Relaxed structures: Bi2Sb2SeTe5

Biaxial strain was applied to Bi2Sb2SeTe5 in the (0001) plane. Positive strain is tensile. The atoms and the rest of the lattice relaxed, so that the only stress is the imposed one.

Bi2Sb2SeTe5 (R3m), relaxed in PBE+D3(BJ) (VASP):
{"group": "R3m", "cell": {"a": 4.285, "c": 59.585}, "sites": [["Bi", "3a", 0, 0, 0.2003], ["Bi", "3a", 0, 0, 0.6964], ["Sb", "3a", 0, 0, 0.3034], ["Sb", "3a", 0, 0, 0.7994], ["Se", "3a", 0, 0, 0.999], ["Te", "3a", 0, 0, 0.1042], ["Te", "3a", 0, 0, 0.3931], ["Te", "3a", 0, 0, 0.4989], ["Te", "3a", 0, 0, 0.6082], ["Te", "3a", 0, 0, 0.8971]]}

Bi2Sb2SeTe5 (R3m), -0.75% biaxial strain in the (0001) plane, relaxed in PBE+D3(BJ) (VASP):
{"group": "R3m", "cell": {"a": 4.253, "c": 60.067}, "sites": [["Bi", "3a", 0, 0, 0.2003], ["Bi", "3a", 0, 0, 0.6964], ["Sb", "3a", 0, 0, 0.3034], ["Sb", "3a", 0, 0, 0.7995], ["Se", "3a", 0, 0, 0.999], ["Te", "3a", 0, 0, 0.1043], ["Te", "3a", 0, 0, 0.3931], ["Te", "3a", 0, 0, 0.4989], ["Te", "3a", 0, 0, 0.6082], ["Te", "3a", 0, 0, 0.897]]}

Bi2Sb2SeTe5 (R3m), -1.5% biaxial strain in the (0001) plane, relaxed in PBE+D3(BJ) (VASP):
{"group": "R3m", "cell": {"a": 4.221, "c": 60.565}, "sites": [["Bi", "3a", 0, 0, 0.2002], ["Bi", "3a", 0, 0, 0.6963], ["Sb", "3a", 0, 0, 0.3034], ["Sb", "3a", 0, 0, 0.7996], ["Se", "3a", 0, 0, 0.999], ["Te", "3a", 0, 0, 0.1043], ["Te", "3a", 0, 0, 0.393], ["Te", "3a", 0, 0, 0.4989], ["Te", "3a", 0, 0, 0.6082], ["Te", "3a", 0, 0, 0.897]]}

Bi2Sb2SeTe5 (R3m), -2.25% biaxial strain in the (0001) plane, relaxed in PBE+D3(BJ) (VASP):
{"group": "R3m", "cell": {"a": 4.189, "c": 61.056}, "sites": [["Bi", "3a", 0, 0, 0.3037], ["Bi", "3a", 0, 0, 0.7998], ["Sb", "3a", 0, 0, 0.2004], ["Sb", "3a", 0, 0, 0.6966], ["Se", "3a", 0, 0, 0.001], ["Te", "3a", 0, 0, 0.1031], ["Te", "3a", 0, 0, 0.3918], ["Te", "3a", 0, 0, 0.5011], ["Te", "3a", 0, 0, 0.607], ["Te", "3a", 0, 0, 0.8956]]}

Bi2Sb2SeTe5 (R3m), -2.25% biaxial strain in the (0001) plane, other dimensions held, relaxed in PBE+D3(BJ) (VASP):
{"group": "R3m", "cell": {"a": 4.189, "c": 59.557}, "sites": [["Bi", "3a", 0, 0, 0.3034], ["Bi", "3a", 0, 0, 0.7994], ["Sb", "3a", 0, 0, 0.2008], ["Sb", "3a", 0, 0, 0.6968], ["Se", "3a", 0, 0, 0.001], ["Te", "3a", 0, 0, 0.1021], ["Te", "3a", 0, 0, 0.3925], ["Te", "3a", 0, 0, 0.5011], ["Te", "3a", 0, 0, 0.6061], ["Te", "3a", 0, 0, 0.8965]]}
